Relaxed structures: MgCdZn2S4

One point defect at a time was put into MgCdZn2S4: S vacancy (next to 1 Cd and 3 Zn); Zn vacancy (site 1 of 2); Cd vacancy. The perfect cell has 32 atoms. Its lattice was held, and the atoms relaxed.

A neutral S vacancy (next to 1 Cd and 3 Zn) in MgCdZn2S4 (P3m1), 32-atom cell, relaxed in PBE (VASP):
31
Lattice="0 3.9732 -6.8818 0 3.9732 6.8818 13.0638 0 0" pbc="T T T"
Cd 3.13 4.013 -4.569
S 5.798 3.979 -4.588
S 12.33 5.902 -3.478
Mg 9.751 1.98 -3.415
Zn 6.666 4.368 -2.457
Zn 0.029 3.884 -2.304
S 8.94 4.02 -2.285
S 2.393 3.694 -2.216
Cd 4.113 1.738 -1.295
Cd 3.143 5.855 -1.219
S 5.762 5.999 -1.115
Mg 9.751 0.023 -0.025
S 12.26 3.93 -0.029
Mg 9.802 4.009 0.016
S 12.221 7.914 -0.039
S 2.393 1.918 0.86
Zn 0.029 1.936 1.068
S 2.238 5.936 1.13
Zn 6.589 5.927 1.124
Zn 12.968 5.932 1.127
S 8.94 2.021 1.177
S 8.933 5.984 1.157
Zn 6.666 2.046 1.565
Cd 3.143 3.861 2.233
S 5.762 4.024 2.306
S 12.221 5.913 3.427
Mg 9.845 2.077 3.489
Zn 13.048 3.941 4.565
S 2.314 3.981 4.588
S 8.765 4.03 4.617
Zn 6.287 4.271 4.756

A neutral Zn vacancy (site 1 of 2) in MgCdZn2S4 (P3m1), 32-atom cell, spin-polarized, relaxed in PBE (VASP):
{"group": "P3m1", "cell": {"a": 7.946, "c": 13.064}, "sites": [["Cd", "1c", "2/3", "1/3", 0.2552], ["Cd", "3d", 0.1673, 0.3347, 0.2555], ["Mg", "1b", "1/3", "2/3", 0.7484], ["Mg", "3d", 0.326, 0.163, 0.7468], ["S", "1a", 0, 0, 0.1757], ["S", "1a", 0, 0, 0.6811], ["S", "1b", "1/3", "2/3", 0.9385], ["S", "1c", "2/3", "1/3", 0.4505], ["S", "3d", 0.1772, 0.3545, 0.4477], ["S", "3d", 0.3326, 0.1663, 0.9382], ["S", "3d", 0.5004, 0.0007, 0.1736], ["S", "3d", 0.5006, 0.0013, 0.6875], ["Zn", "1a", 0, 0, 0.9939], ["Zn", "3d", 0.0002, 0.5001, 0.5081], ["Zn", "3d", 0.5003, 0.0007, 0.993]]}

A neutral Cd vacancy in MgCdZn2S4 (P3m1), 32-atom cell, spin-polarized, relaxed in PBE (VASP):
{"group": "P3m1", "cell": {"a": 7.946, "c": 13.064}, "sites": [["Cd", "3d", 0.5042, 0.0083, 0.2501], ["Mg", "1c", "2/3", "1/3", 0.7508], ["Mg", "3d", 0.1666, 0.3331, 0.7482], ["S", "1a", 0, 0, 0.4453], ["S", "1b", "1/3", "2/3", 0.1746], ["S", "1b", "1/3", "2/3", 0.6835], ["S", "1c", "2/3", "1/3", 0.9429], ["S", "3d", 0.1664, 0.3329, 0.9388], ["S", "3d", 0.3085, 0.1543, 0.1787], ["S", "3d", 0.3346, 0.1673, 0.6854], ["S", "3d", 0.5007, 0.0015, 0.4467], ["Zn", "1b", "1/3", "2/3", 0.5011], ["Zn", "1b", "1/3", "2/3", 0.994], ["Zn", "3d", 0.324, 0.162, 0.5027], ["Zn", "3d", 0.3318, 0.1659, 0.0009]]}
